Relaxed structures: Sr2RuSnO6

In Sr2RuSnO6, one Sn atom in 4 was replaced by Al, Ga or Pb. All runs used one cell of 40 atoms, in which the atoms and the lattice relaxed.

Al substituting for Sn in Sr2RuSnO6 (I4/m), 1 in 4, spin-polarized, relaxed in PBEsol:
{"group": "I4/m", "cell": {"a": 7.83, "c": 16.036}, "sites": [["Al", "2b", 0, 0, 0.5], ["O", "4e", 0, 0, 0.1287], ["O", "4e", 0, 0, 0.3766], ["O", "8g", 0, 0.5, 0.1225], ["O", "8h", 0.0293, 0.2458, 0.5], ["O", "8h", 0.0441, 0.2533, 0], ["O", "16i", 0.0588, 0.7545, 0.2512], ["Ru", "4c", 0, 0.5, 0], ["Ru", "4e", 0, 0, 0.2524], ["Sn", "2a", 0, 0, 0], ["Sn", "4d", 0, 0.5, 0.25], ["Sr", "16i", 0.2424, 0.2455, 0.3793]]}

Al substituting for Sn in Sr2RuSnO6 (I4/m), 1 in 4, spin-polarized, relaxed in r2SCAN:
{"group": "I4/m", "cell": {"a": 7.861, "c": 16.077}, "sites": [["Al", "2b", 0, 0, 0.5], ["O", "4e", 0, 0, 0.1291], ["O", "4e", 0, 0, 0.3759], ["O", "8g", 0, 0.5, 0.124], ["O", "8h", 0.024, 0.2458, 0.5], ["O", "8h", 0.0401, 0.2522, 0], ["O", "16i", 0.0551, 0.7538, 0.2516], ["Ru", "4c", 0, 0.5, 0], ["Ru", "4e", 0, 0, 0.2524], ["Sn", "2a", 0, 0, 0], ["Sn", "4d", 0, 0.5, 0.25], ["Sr", "16i", 0.2417, 0.2471, 0.3787]]}

Ga substituting for Sn in Sr2RuSnO6 (I4/m), 1 in 4, spin-polarized, relaxed in PBEsol:
{"group": "I4/m", "cell": {"a": 7.844, "c": 16.122}, "sites": [["Ga", "2b", 0, 0, 0.5], ["O", "4e", 0, 0, 0.128], ["O", "4e", 0, 0, 0.3735], ["O", "8g", 0, 0.5, 0.1226], ["O", "8h", 0.0386, 0.2503, 0.5], ["O", "8h", 0.0489, 0.2534, 0], ["O", "16i", 0.0586, 0.7543, 0.2502], ["Ru", "4c", 0, 0.5, 0], ["Ru", "4e", 0, 0, 0.2509], ["Sn", "2a", 0, 0, 0], ["Sn", "4d", 0, 0.5, 0.25], ["Sr", "16i", 0.2441, 0.2455, 0.378]]}

Ga substituting for Sn in Sr2RuSnO6 (I4/m), 1 in 4, spin-polarized, relaxed in r2SCAN:
{"group": "I4/m", "cell": {"a": 7.881, "c": 16.135}, "sites": [["Ga", "2b", 0, 0, 0.5], ["O", "4e", 0, 0, 0.1294], ["O", "4e", 0, 0, 0.3743], ["O", "8g", 0, 0.5, 0.1241], ["O", "8h", 0.0326, 0.2521, 0.5], ["O", "8h", 0.0449, 0.2507, 0], ["O", "16i", 0.0545, 0.7535, 0.251], ["Ru", "4c", 0, 0.5, 0], ["Ru", "4e", 0, 0, 0.2513], ["Sn", "2a", 0, 0, 0], ["Sn", "4d", 0, 0.5, 0.25], ["Sr", "16i", 0.2448, 0.2473, 0.3775]]}

Pb substituting for Sn in Sr2RuSnO6 (I4/m), 1 in 4, spin-polarized, relaxed in PBEsol:
{"group": "I4/m", "cell": {"a": 7.922, "c": 16.419}, "sites": [["O", "4e", 0, 0, 0.1262], ["O", "4e", 0, 0, 0.3638], ["O", "8g", 0, 0.5, 0.1225], ["O", "8h", 0.0632, 0.2532, 0], ["O", "8h", 0.0723, 0.2681, 0.5], ["O", "16i", 0.0557, 0.7532, 0.2475], ["Pb", "2b", 0, 0, 0.5], ["Ru", "4c", 0, 0.5, 0], ["Ru", "4e", 0, 0, 0.2475], ["Sn", "2a", 0, 0, 0], ["Sn", "4d", 0, 0.5, 0.25], ["Sr", "16i", 0.2458, 0.2505, 0.127]]}

Pb substituting for Sn in Sr2RuSnO6 (I4/m), 1 in 4, spin-polarized, relaxed in r2SCAN:
{"group": "I4/m", "cell": {"a": 7.965, "c": 16.406}, "sites": [["O", "4e", 0, 0, 0.1268], ["O", "4e", 0, 0, 0.3644], ["O", "8g", 0, 0.5, 0.1235], ["O", "8h", 0.0588, 0.2512, 0], ["O", "8h", 0.0663, 0.2666, 0.5], ["O", "16i", 0.0516, 0.7516, 0.2481], ["Pb", "2b", 0, 0, 0.5], ["Ru", "4c", 0, 0.5, 0], ["Ru", "4e", 0, 0, 0.2478], ["Sn", "2a", 0, 0, 0], ["Sn", "4d", 0, 0.5, 0.25], ["Sr", "16i", 0.2456, 0.25, 0.1276]]}
